Relaxed structures: Zr3Nb2MoN6

In Zr3Nb2MoN6, one Nb atom in 8 was replaced by V or W. All runs used one cell of 48 atoms, in which the atoms and the lattice relaxed.

Zr3Nb2MoN6 (P-6m2), relaxed in PBEsol:
{"group": "P-6m2", "cell": {"a": 3.025, "c": 16.545}, "sites": [["Mo", "1b", 0, 0, 0.5], ["N", "2h", "1/3", "2/3", 0.0871], ["N", "2h", "1/3", "2/3", 0.2472], ["N", "2h", "1/3", "2/3", 0.4228], ["Nb", "2g", 0, 0, 0.1672], ["Zr", "1e", "2/3", "1/3", 0], ["Zr", "2i", "2/3", "1/3", 0.3336]]}

Zr3Nb2MoN6 (P-6m2), relaxed in HSE06:
{"group": "P-6m2", "cell": {"a": 3.023, "c": 16.621}, "sites": [["Mo", "1b", 0, 0, 0.5], ["N", "2i", "2/3", "1/3", 0.0869], ["N", "2i", "2/3", "1/3", 0.2465], ["N", "2i", "2/3", "1/3", 0.4236], ["Nb", "2g", 0, 0, 0.1667], ["Zr", "1c", "1/3", "2/3", 0], ["Zr", "2h", "1/3", "2/3", 0.3329]]}

Zr3Nb2MoN6 (P-6m2), relaxed in HISS:
{"group": "P-6m2", "cell": {"a": 3.015, "c": 16.617}, "sites": [["Mo", "1b", 0, 0, 0.5], ["N", "2i", "2/3", "1/3", 0.0865], ["N", "2i", "2/3", "1/3", 0.2459], ["N", "2i", "2/3", "1/3", 0.425], ["Nb", "2g", 0, 0, 0.1662], ["Zr", "1c", "1/3", "2/3", 0], ["Zr", "2h", "1/3", "2/3", 0.3325]]}

V substituting for Nb in Zr3Nb2MoN6 (P-6m2), 1 in 8, relaxed in r2SCAN:
{"group": "P3m1", "cell": {"a": 6.067, "c": 16.703}, "sites": [["Mo", "1a", 0, 0, 0.5008], ["Mo", "3d", 0.0001, 0.5001, 0.5006], ["N", "1b", "1/3", "2/3", 0.0861], ["N", "1b", "1/3", "2/3", 0.2462], ["N", "1b", "1/3", "2/3", 0.4235], ["N", "1b", "1/3", "2/3", 0.5776], ["N", "1b", "1/3", "2/3", 0.7541], ["N", "1b", "1/3", "2/3", 0.9123], ["N", "3d", 0.3291, 0.1645, 0.7549], ["N", "3d", 0.3294, 0.1647, 0.9116], ["N", "3d", 0.3333, 0.1666, 0.4236], ["N", "3d", 0.3333, 0.1667, 0.2462], ["N", "3d", 0.3333, 0.1667, 0.5778], ["N", "3d", 0.3333, 0.1667, 0.086], ["Nb", "1a", 0, 0, 0.166], ["Nb", "3d", 0.0001, 0.5, 0.1661], ["Nb", "3d", 0.501, 0.0021, 0.8331], ["V", "1a", 0, 0, 0.8333], ["Zr", "1c", "2/3", "1/3", 0.3331], ["Zr", "1c", "2/3", "1/3", 0.668], ["Zr", "1c", "2/3", "1/3", 0.9991], ["Zr", "3d", 0.1663, 0.3325, 0.6683], ["Zr", "3d", 0.1663, 0.3326, 0.9987], ["Zr", "3d", 0.1666, 0.3333, 0.333]]}

V substituting for Nb in Zr3Nb2MoN6 (P-6m2), 1 in 8, relaxed in PBEsol:
{"group": "P3m1", "cell": {"a": 6.037, "c": 16.505}, "sites": [["Mo", "1a", 0, 0, 0.5009], ["Mo", "3d", 0, 0.5, 0.5006], ["N", "1b", "1/3", "2/3", 0.0863], ["N", "1b", "1/3", "2/3", 0.2468], ["N", "1b", "1/3", "2/3", 0.4232], ["N", "1b", "1/3", "2/3", 0.5779], ["N", "1b", "1/3", "2/3", 0.7535], ["N", "1b", "1/3", "2/3", 0.9122], ["N", "3d", 0.3279, 0.1639, 0.7545], ["N", "3d", 0.3281, 0.1641, 0.9113], ["N", "3d", 0.3332, 0.1666, 0.4233], ["N", "3d", 0.3333, 0.1667, 0.2468], ["N", "3d", 0.3335, 0.1668, 0.0861], ["N", "3d", 0.3336, 0.1668, 0.5781], ["Nb", "1a", 0, 0, 0.1664], ["Nb", "3d", 0, 0.5, 0.1665], ["Nb", "3d", 0.5006, 0.0012, 0.8328], ["V", "1a", 0, 0, 0.8329], ["Zr", "1c", "2/3", "1/3", 0.3335], ["Zr", "1c", "2/3", "1/3", 0.6678], ["Zr", "1c", "2/3", "1/3", 0.9989], ["Zr", "3d", 0.1663, 0.3326, 0.6677], ["Zr", "3d", 0.1663, 0.3326, 0.9988], ["Zr", "3d", 0.1666, 0.3333, 0.3335]]}

V substituting for Nb in Zr3Nb2MoN6 (P-6m2), 1 in 8, relaxed in HSE06:
{"group": "P3m1", "cell": {"a": 6.033, "c": 16.581}, "sites": [["Mo", "1a", 0, 0, 0.5008], ["Mo", "3d", 0.0001, 0.5001, 0.5006], ["N", "1b", "1/3", "2/3", 0.0861], ["N", "1b", "1/3", "2/3", 0.246], ["N", "1b", "1/3", "2/3", 0.4241], ["N", "1b", "1/3", "2/3", 0.5771], ["N", "1b", "1/3", "2/3", 0.7542], ["N", "1b", "1/3", "2/3", 0.9123], ["N", "3d", 0.3298, 0.1649, 0.7551], ["N", "3d", 0.3302, 0.1651, 0.9116], ["N", "3d", 0.3333, 0.1666, 0.5773], ["N", "3d", 0.3333, 0.1666, 0.086], ["N", "3d", 0.3333, 0.1666, 0.4241], ["N", "3d", 0.3334, 0.1667, 0.246], ["Nb", "1a", 0, 0, 0.1659], ["Nb", "3d", 0.0001, 0.5, 0.1661], ["Nb", "3d", 0.5012, 0.0024, 0.8332], ["V", "1a", 0, 0, 0.8335], ["Zr", "1c", "2/3", "1/3", 0.3329], ["Zr", "1c", "2/3", "1/3", 0.6679], ["Zr", "1c", "2/3", "1/3", 0.9994], ["Zr", "3d", 0.1662, 0.3324, 0.6685], ["Zr", "3d", 0.1663, 0.3325, 0.9987], ["Zr", "3d", 0.1666, 0.3332, 0.3328]]}

V substituting for Nb in Zr3Nb2MoN6 (P-6m2), 1 in 8, relaxed in HISS:
{"group": "P3m1", "cell": {"a": 6.018, "c": 16.574}, "sites": [["Mo", "1a", 0, 0, 0.5005], ["Mo", "3d", 0.0002, 0.5001, 0.5006], ["N", "1b", "1/3", "2/3", 0.0856], ["N", "1b", "1/3", "2/3", 0.2455], ["N", "1b", "1/3", "2/3", 0.4255], ["N", "1b", "1/3", "2/3", 0.5758], ["N", "1b", "1/3", "2/3", 0.7548], ["N", "1b", "1/3", "2/3", 0.9125], ["N", "3d", 0.3321, 0.166, 0.7556], ["N", "3d", 0.3323, 0.1662, 0.9122], ["N", "3d", 0.3328, 0.1664, 0.5758], ["N", "3d", 0.333, 0.1665, 0.0855], ["N", "3d", 0.3334, 0.1667, 0.2455], ["N", "3d", 0.3335, 0.1667, 0.4255], ["Nb", "1a", 0, 0, 0.1654], ["Nb", "3d", 0.0002, 0.5001, 0.1656], ["Nb", "3d", 0.5018, 0.0035, 0.8337], ["V", "1a", 0, 0, 0.8345], ["Zr", "1c", "2/3", "1/3", 0.3325], ["Zr", "1c", "2/3", "1/3", 0.668], ["Zr", "1c", "2/3", "1/3", 0.9997], ["Zr", "3d", 0.166, 0.332, 0.6691], ["Zr", "3d", 0.1662, 0.3324, 0.9985], ["Zr", "3d", 0.1666, 0.3332, 0.3324]]}

W substituting for Nb in Zr3Nb2MoN6 (P-6m2), 1 in 8, relaxed in r2SCAN:
{"group": "P3m1", "cell": {"a": 6.064, "c": 16.792}, "sites": [["Mo", "1a", 0, 0, 0.5001], ["Mo", "3d", 0.5001, 0.0002, 0.4998], ["N", "1b", "1/3", "2/3", 0.0873], ["N", "1b", "1/3", "2/3", 0.2467], ["N", "1b", "1/3", "2/3", 0.423], ["N", "1b", "1/3", "2/3", 0.5763], ["N", "1b", "1/3", "2/3", 0.7537], ["N", "1b", "1/3", "2/3", 0.9129], ["N", "3d", 0.3271, 0.1636, 0.7549], ["N", "3d", 0.3276, 0.1638, 0.9118], ["N", "3d", 0.3331, 0.1666, 0.4231], ["N", "3d", 0.3333, 0.1666, 0.2466], ["N", "3d", 0.3338, 0.1669, 0.0871], ["N", "3d", 0.3339, 0.167, 0.5765], ["Nb", "1a", 0, 0, 0.1668], ["Nb", "3d", 0.0007, 0.5003, 0.8333], ["Nb", "3d", 0.5001, 0.0002, 0.167], ["W", "1a", 0, 0, 0.8334], ["Zr", "1c", "2/3", "1/3", 0.0003], ["Zr", "1c", "2/3", "1/3", 0.3331], ["Zr", "1c", "2/3", "1/3", 0.6667], ["Zr", "3d", 0.1667, 0.3333, 0.333], ["Zr", "3d", 0.1669, 0.3337, 0.0009], ["Zr", "3d", 0.1669, 0.3337, 0.666]]}

W substituting for Nb in Zr3Nb2MoN6 (P-6m2), 1 in 8, relaxed in PBEsol:
{"group": "P3m1", "cell": {"a": 6.035, "c": 16.585}, "sites": [["Mo", "1a", 0, 0, 0.5002], ["Mo", "3d", 0.5001, 0.0002, 0.4999], ["N", "1b", "1/3", "2/3", 0.0874], ["N", "1b", "1/3", "2/3", 0.2472], ["N", "1b", "1/3", "2/3", 0.4227], ["N", "1b", "1/3", "2/3", 0.5767], ["N", "1b", "1/3", "2/3", 0.7531], ["N", "1b", "1/3", "2/3", 0.9127], ["N", "3d", 0.3272, 0.1636, 0.7542], ["N", "3d", 0.3276, 0.1638, 0.9117], ["N", "3d", 0.3331, 0.1665, 0.4228], ["N", "3d", 0.3333, 0.1667, 0.2472], ["N", "3d", 0.3339, 0.167, 0.0872], ["N", "3d", 0.3341, 0.1671, 0.577], ["Nb", "1a", 0, 0, 0.1671], ["Nb", "3d", 0.0009, 0.5005, 0.8329], ["Nb", "3d", 0.5001, 0.0002, 0.1673], ["W", "1a", 0, 0, 0.833], ["Zr", "1c", "2/3", "1/3", 0.0001], ["Zr", "1c", "2/3", "1/3", 0.3336], ["Zr", "1c", "2/3", "1/3", 0.6664], ["Zr", "3d", 0.1667, 0.3333, 0.3335], ["Zr", "3d", 0.1668, 0.3337, 0.0008], ["Zr", "3d", 0.1668, 0.3337, 0.6655]]}

W substituting for Nb in Zr3Nb2MoN6 (P-6m2), 1 in 8, relaxed in HSE06:
{"group": "P3m1", "cell": {"a": 6.029, "c": 16.672}, "sites": [["Mo", "1a", 0, 0, 0.5], ["Mo", "3d", 0.5001, 0.0002, 0.4997], ["N", "1b", "1/3", "2/3", 0.0874], ["N", "1b", "1/3", "2/3", 0.2465], ["N", "1b", "1/3", "2/3", 0.4235], ["N", "1b", "1/3", "2/3", 0.5756], ["N", "1b", "1/3", "2/3", 0.7539], ["N", "1b", "1/3", "2/3", 0.913], ["N", "3d", 0.3276, 0.1638, 0.7551], ["N", "3d", 0.3282, 0.1641, 0.912], ["N", "3d", 0.3331, 0.1665, 0.4236], ["N", "3d", 0.3333, 0.1667, 0.2465], ["N", "3d", 0.3338, 0.1669, 0.0871], ["N", "3d", 0.3339, 0.1669, 0.5758], ["Nb", "1a", 0, 0, 0.1667], ["Nb", "3d", 0.0005, 0.5003, 0.8334], ["Nb", "3d", 0.5001, 0.0002, 0.1669], ["W", "1a", 0, 0, 0.8336], ["Zr", "1c", "2/3", "1/3", 0.0005], ["Zr", "1c", "2/3", "1/3", 0.3329], ["Zr", "1c", "2/3", "1/3", 0.6668], ["Zr", "3d", 0.1666, 0.3333, 0.3328], ["Zr", "3d", 0.1669, 0.3337, 0.0009], ["Zr", "3d", 0.1669, 0.3338, 0.6661]]}

W substituting for Nb in Zr3Nb2MoN6 (P-6m2), 1 in 8, relaxed in HISS:
{"group": "P3m1", "cell": {"a": 6.011, "c": 16.674}, "sites": [["Mo", "1a", 0, 0, 0.5], ["Mo", "3d", 0.5001, 0.0001, 0.4997], ["N", "1b", "1/3", "2/3", 0.0871], ["N", "1b", "1/3", "2/3", 0.246], ["N", "1b", "1/3", "2/3", 0.4247], ["N", "1b", "1/3", "2/3", 0.5742], ["N", "1b", "1/3", "2/3", 0.7544], ["N", "1b", "1/3", "2/3", 0.9133], ["N", "3d", 0.3278, 0.1639, 0.7557], ["N", "3d", 0.3285, 0.1642, 0.9123], ["N", "3d", 0.3331, 0.1665, 0.4248], ["N", "3d", 0.3333, 0.1667, 0.2459], ["N", "3d", 0.3337, 0.1669, 0.0869], ["N", "3d", 0.3338, 0.1669, 0.5745], ["Nb", "1a", 0, 0, 0.1663], ["Nb", "3d", 0.0001, 0.5001, 0.8339], ["Nb", "3d", 0.5001, 0.0002, 0.1664], ["W", "1a", 0, 0, 0.8341], ["Zr", "1c", "2/3", "1/3", 0.0006], ["Zr", "1c", "2/3", "1/3", 0.3325], ["Zr", "1c", "2/3", "1/3", 0.6671], ["Zr", "3d", 0.1666, 0.3333, 0.3324], ["Zr", "3d", 0.1669, 0.3337, 0.0009], ["Zr", "3d", 0.1669, 0.3338, 0.6666]]}
